Relaxed structures: ZrV4N5

A uniaxial stress strained ZrV4N5 along [100]. Positive strain is tensile. Indices refer to the conventional cell of the ordered crystal (Immm). On the cubic axes of the simpler crystal in which V and Zr aren't told apart, [100] is of the type <110>. The atoms and the rest of the lattice relaxed, so that the only stress is the imposed one.

ZrV4N5 (Immm), -1.2% uniaxial strain along [100], relaxed in r2SCAN (VASP):
{"group": "Immm", "cell": {"a": 2.954, "b": 4.226, "c": 15.046}, "sites": [["N", "2d", 0, 0.5, 0], ["N", "4j", 0, 0.5, 0.203], ["N", "4j", 0, 0.5, 0.3918], ["V", "4i", 0, 0, 0.1998], ["V", "4i", 0, 0, 0.3879], ["Zr", "2a", 0, 0, 0]]}

ZrV4N5 (Immm), -1.2% uniaxial strain along [100], relaxed in PBEsol (VASP):
{"group": "Immm", "cell": {"a": 2.925, "b": 4.21, "c": 14.894}, "sites": [["N", "2d", 0, 0.5, 0], ["N", "4j", 0, 0.5, 0.2018], ["N", "4j", 0, 0.5, 0.3905], ["V", "4i", 0, 0, 0.2018], ["V", "4i", 0, 0, 0.3896], ["Zr", "2a", 0, 0, 0]]}

ZrV4N5 (Immm), +1.2% uniaxial strain along [100], relaxed in r2SCAN (VASP):
{"group": "Immm", "cell": {"a": 3.026, "b": 4.213, "c": 14.908}, "sites": [["N", "2d", 0, 0.5, 0], ["N", "4j", 0, 0.5, 0.2031], ["N", "4j", 0, 0.5, 0.3923], ["V", "4i", 0, 0, 0.1999], ["V", "4i", 0, 0, 0.3869], ["Zr", "2a", 0, 0, 0]]}

ZrV4N5 (Immm), +1.2% uniaxial strain along [100], relaxed in PBEsol (VASP):
{"group": "Immm", "cell": {"a": 2.996, "b": 4.195, "c": 14.758}, "sites": [["N", "2d", 0, 0.5, 0], ["N", "4j", 0, 0.5, 0.2021], ["N", "4j", 0, 0.5, 0.3911], ["V", "4i", 0, 0, 0.2015], ["V", "4i", 0, 0, 0.3886], ["Zr", "2a", 0, 0, 0]]}

ZrV4N5 (Immm), +2.4% uniaxial strain along [100], relaxed in r2SCAN (VASP):
{"group": "Immm", "cell": {"a": 3.061, "b": 4.204, "c": 14.824}, "sites": [["N", "2d", 0, 0.5, 0], ["N", "4j", 0, 0.5, 0.2029], ["N", "4j", 0, 0.5, 0.3924], ["V", "4i", 0, 0, 0.2003], ["V", "4i", 0, 0, 0.3863], ["Zr", "2a", 0, 0, 0]]}

ZrV4N5 (Immm), +2.4% uniaxial strain along [100], relaxed in PBEsol (VASP):
{"group": "Immm", "cell": {"a": 3.032, "b": 4.187, "c": 14.676}, "sites": [["N", "2d", 0, 0.5, 0], ["N", "4j", 0, 0.5, 0.202], ["N", "4j", 0, 0.5, 0.3913], ["V", "4i", 0, 0, 0.2017], ["V", "4i", 0, 0, 0.3881], ["Zr", "2a", 0, 0, 0]]}

ZrV4N5 (Immm), +2.4% uniaxial strain along [100], other dimensions held, relaxed in r2SCAN (VASP):
{"group": "Immm", "cell": {"a": 3.061, "b": 4.219, "c": 14.978}, "sites": [["N", "2d", 0, 0.5, 0], ["N", "4j", 0, 0.5, 0.2032], ["N", "4j", 0, 0.5, 0.3926], ["V", "4i", 0, 0, 0.1994], ["V", "4i", 0, 0, 0.3857], ["Zr", "2a", 0, 0, 0]]}

ZrV4N5 (Immm), +2.4% uniaxial strain along [100], other dimensions held, relaxed in PBEsol (VASP):
{"group": "Immm", "cell": {"a": 3.032, "b": 4.203, "c": 14.827}, "sites": [["N", "2d", 0, 0.5, 0], ["N", "4j", 0, 0.5, 0.2025], ["N", "4j", 0, 0.5, 0.3915], ["V", "4i", 0, 0, 0.2007], ["V", "4i", 0, 0, 0.3873], ["Zr", "2a", 0, 0, 0]]}
